Relaxed structures: Fe2PtNi

The amount of Co in Fe2PtNi was varied, by putting it in place of one Ni atom in cells of 32 and 16 atoms. In each cell the atoms and the lattice relaxed.

Co substituting for Ni in Fe2PtNi (P4/mmm), 12.5% Co, spin-polarized, relaxed in PBEsol (Quantum ESPRESSO):
{"group": "I4/mmm", "cell": {"a": 10.301, "c": 7.327}, "sites": [["Co", "2a", 0, 0, 0], ["Fe", "16k", 0.1251, 0.3749, 0.25], ["Fe", "16m", 0.1245, 0.1245, 0.2487], ["Ni", "2b", 0, 0, 0.5], ["Ni", "4c", 0, 0.5, 0], ["Ni", "8h", 0.2499, 0.2499, 0.5], ["Pt", "8i", 0, 0.2514, 0], ["Pt", "8j", 0, 0.2498, 0.5]]}

Co substituting for Ni in Fe2PtNi (P4/mmm), 25% Co, spin-polarized, relaxed in PBEsol (Quantum ESPRESSO):
{"group": "I4/mmm", "cell": {"a": 7.297, "c": 7.299}, "sites": [["Co", "2b", 0, 0, 0.5], ["Fe", "16n", 0, 0.249, 0.2518], ["Ni", "2a", 0, 0, 0], ["Ni", "4c", 0, 0.5, 0], ["Pt", "8h", 0.2481, 0.2481, 0]]}
